Relaxed structures: Fe6Ga2C

Biaxial strain was applied to Fe6Ga2C in the (100) plane. Positive strain is tensile. Indices refer to the conventional cell of the ordered crystal (P4/mmm). The atoms and the rest of the lattice relaxed, so that the only stress is the imposed one.

Fe6Ga2C (P4/mmm), spin-polarized, relaxed in PBEsol (GPAW):
{"group": "P4/mmm", "cell": {"a": 3.759, "c": 6.994}, "sites": [["C", "1c", 0.5, 0.5, 0], ["Fe", "2e", 0, 0.5, 0.5], ["Fe", "2f", 0, 0.5, 0], ["Fe", "2h", 0.5, 0.5, 0.2724], ["Ga", "2g", 0, 0, 0.2519]]}

Fe6Ga2C (P4/mmm), -1.2% biaxial strain in the (100) plane, spin-polarized, relaxed in PBEsol (GPAW):
{"group": "Pmmm", "cell": {"a": 3.714, "b": 3.794, "c": 6.912}, "sites": [["C", "1f", 0.5, 0.5, 0], ["Fe", "1b", 0.5, 0, 0], ["Fe", "1d", 0.5, 0, 0.5], ["Fe", "1e", 0, 0.5, 0], ["Fe", "1g", 0, 0.5, 0.5], ["Fe", "2t", 0.5, 0.5, 0.274], ["Ga", "2q", 0, 0, 0.2518]]}

Fe6Ga2C (P4/mmm), -2.4% biaxial strain in the (100) plane, spin-polarized, relaxed in PBEsol (GPAW):
{"group": "Pmmm", "cell": {"a": 3.669, "b": 3.83, "c": 6.828}, "sites": [["C", "1f", 0.5, 0.5, 0], ["Fe", "1b", 0.5, 0, 0], ["Fe", "1d", 0.5, 0, 0.5], ["Fe", "1e", 0, 0.5, 0], ["Fe", "1g", 0, 0.5, 0.5], ["Fe", "2t", 0.5, 0.5, 0.2755], ["Ga", "2q", 0, 0, 0.2516]]}

Fe6Ga2C (P4/mmm), -3.6% biaxial strain in the (100) plane, spin-polarized, relaxed in PBEsol (GPAW):
{"group": "Pmmm", "cell": {"a": 3.624, "b": 3.866, "c": 6.744}, "sites": [["C", "1f", 0.5, 0.5, 0], ["Fe", "1b", 0.5, 0, 0], ["Fe", "1d", 0.5, 0, 0.5], ["Fe", "1e", 0, 0.5, 0], ["Fe", "1g", 0, 0.5, 0.5], ["Fe", "2t", 0.5, 0.5, 0.2771], ["Ga", "2q", 0, 0, 0.2513]]}

Fe6Ga2C (P4/mmm), -3.6% biaxial strain in the (100) plane, other dimensions held, spin-polarized, relaxed in PBEsol (GPAW):
{"group": "Pmmm", "cell": {"a": 3.624, "b": 3.759, "c": 6.744}, "sites": [["C", "1f", 0.5, 0.5, 0], ["Fe", "1b", 0.5, 0, 0], ["Fe", "1d", 0.5, 0, 0.5], ["Fe", "1e", 0, 0.5, 0], ["Fe", "1g", 0, 0.5, 0.5], ["Fe", "2t", 0.5, 0.5, 0.2766], ["Ga", "2q", 0, 0, 0.2502]]}
